Magnetic moments of NaFe3Si2 (Imma)

The starting structure is that of NaPd3Si2 (Imm2), with Pd replaced by Fe.

VASP relaxed the atoms and the lattice in PBE, with PBE PAW potentials (Na_pv, Si, Fe_pv), a 520 eV cutoff, Gaussian smearing of 0.1 eV and 6×6×6 k-points along the computed cell's own vectors. The spins are collinear and spin–orbit coupling is left out, so no moment has an orbital part. An atom's moment is the part within a sphere round it, so the atoms' moments needn't add up to the cell's. In a test, such moments on V to Ni lay typically 0.2 to 0.4 μB from measured ordered moments. In a test, a search of spin orders like the one below ended with antiparallel spins for three in four known antiferromagnets, and with parallel ones for seven in eight ferromagnets.

Computing times, on virtual CPUs of a shared Intel Xeon server
Method | k-points | Work | Runs | Total CPU time
PBE (VASP) | 6×6×6 | 1 cell of 12 atoms, relaxed | 9 | 5.7 h
A total includes any relaxation, mostly from another method's geometry, and further runs for band edges, spin states, other properties or references, whose cells and meshes can differ.

The PBE formation energy is against the pure elements, each relaxed by the same method, and has no fitted corrections. In a test on known compounds, such values lay typically 0.05 eV per atom from measured enthalpies, and over 0.18 in one case of ten. It doesn't show whether the crystal is stable against other compounds.

The crystal is orthorhombic (Imma). Its 12-atom cell in extended XYZ format, in Å:
12
Lattice="-3.5041 4.5044 2.6733 3.5041 -4.5044 2.6733 3.5041 4.5044 -2.6733" pbc="T T T"
Na 0 0 0.123
Na 0 4.504 2.563
Si 3.504 -1.571 2.376
Si 3.504 2.934 0.31
Si 3.504 1.571 2.376
Si 0 1.571 2.984
Fe 1.994 2.252 -1.33
Fe 5.015 2.252 -1.33
Fe 1.511 2.252 1.343
Fe 1.752 0 2.68
Fe 1.752 4.504 0.007
Fe -1.511 2.252 1.343

Spin moments in μB, in the same order of atoms:
PBE: −0.02 −0.02 −0.06 −0.06 −0.06 −0.06 1.60 1.60 1.60 1.96 1.96 1.60

Property | Method and value
Net spin moment of the 12-atom cell | PBE gives 9.83 μB
Formation energy | PBE gives −0.083 eV/atom
Volume | PBE gives 14.07 Å³ per atom

In PBE the state given has parallel spins, and no gap or one of under 0.1 eV. Its spins started with sizes of 3 μB on Fe. The crystal was first relaxed from a start with parallel spins, and two other patterns of signs were then tried at that geometry. The first state is the one given. The nearest other had antiparallel spins that cancel, and lay 4 meV per atom of Fe above it. So small a difference leaves the true order open. The relaxation kept the symmetry of the atoms and their starting spins. Any distortions of under 0.02 Å were then averaged out. The crystal started in the space group Imm2 and ended in Imma.